Crystal record: CaHgAsCl (R-3m)

This crystal was modelled from CaZnAsCl (R-3m) by replacing Zn by Hg.

Method
The geometry is from r2SCAN+D3(BJ) (our DFT code, 500 eV cutoff) under symmetry constraints. Values from the hybrid HSE06+D3(BJ) (our DFT code), rVV10 (our DFT code) and the machine-learned potential PET-OMAD-S+D3(BJ) follow a separate relaxation.

Computing times, on virtual CPUs of a shared AMD EPYC server
Method | k-points | One run
r2SCAN+D3(BJ) (our DFT code) | 6×6×6 | 41 s on 1 CPU
r2SCAN+D3(BJ) (VASP) | 6×6×6 | not given
rVV10 (our DFT code) | 6×6×6 | 30 s on 1 CPU
SCAN+rVV10 (VASP) | 6×6×6 | not given
r2SCAN+D4 (our DFT code) | 6×6×6 | 31 s on 1 CPU
r2SCAN (VASP) | 6×6×6 | not given
B3LYP (our DFT code) | 4×4×4 | 39 s on 2 CPUs
HSE06+D3(BJ) (our DFT code) | 4×4×4 | 83 s on 2 CPUs
PET-OMAD-S+D3(BJ) | n/a | under 1 s on 1 CPU
One run is the wall time to compute the 8-atom cell from scratch, at fixed geometry with those k-points, plus any analysis of its bands, orbitals and charges, which differs between methods. Semilocal runs correct the energies, forces and stresses of HSE06+D3(BJ) (our DFT code) for a coarse k-mesh, and a single run's time leaves them out.

Spin-orbit coupling is left out of the properties listed below, though the crystal holds Hg. HSE06+D3(BJ) (our DFT code): In tests on layered crystals, this functional made a layer's own lattice about 1% too small, and put the layers about 3% too close. The HSE06+D3(BJ) k-mesh is coarse, which can put its gap about 0.05 eV off.

Structure
The crystal is trigonal (R-3m). Its primitive cell in extended XYZ format, in Å:
8
Lattice="2.1944 3.8008 0 -2.1944 3.8008 0 0 -2.5339 11.8132" pbc="T T T"
Cl 0 0 7.019
Cl 0 5.068 4.794
Ca 0 0 3.642
Ca 0 5.068 8.171
Hg 0 0 10.764
Hg 0 5.068 1.049
As 0 2.534 1.918
As 0 2.534 9.896

Ca has 3 As at 3.06 and 4 Cl at 2.78 to 3.38 Å; Hg has 4 As at 2.68 to 2.97 Å.

Properties
Property | r2SCAN+D3(BJ) | HSE06+D3(BJ) | rVV10 | PET-OMAD-S+D3(BJ)
Band gap (eV) | 0.20 | 0.61 | 0.00 | n/a
Formation energy (eV/atom) | −1.318 | −1.293 | −1.166 | −1.192
Volume per atom (Å³) | 24.63 | 23.85 | 25.62 | 23.04
Bulk modulus (GPa) | n/a | n/a | 42 | 50
Harmonic-mean electron mass (m_e) | n/a | 0.105 | n/a | n/a
Harmonic-mean hole mass (m_e) | n/a | 0.24 | n/a | n/a
Shear modulus (GPa) | n/a | n/a | 13 | 18
Highest TO phonon at Γ (cm⁻¹) | 241 | n/a | 219 | 238

The r2SCAN+D3(BJ) gap is so narrow that the bands may be crossed or inverted.

Stability
At 0 K, r2SCAN+D3(BJ) finds no imaginary vibration at the zone centre.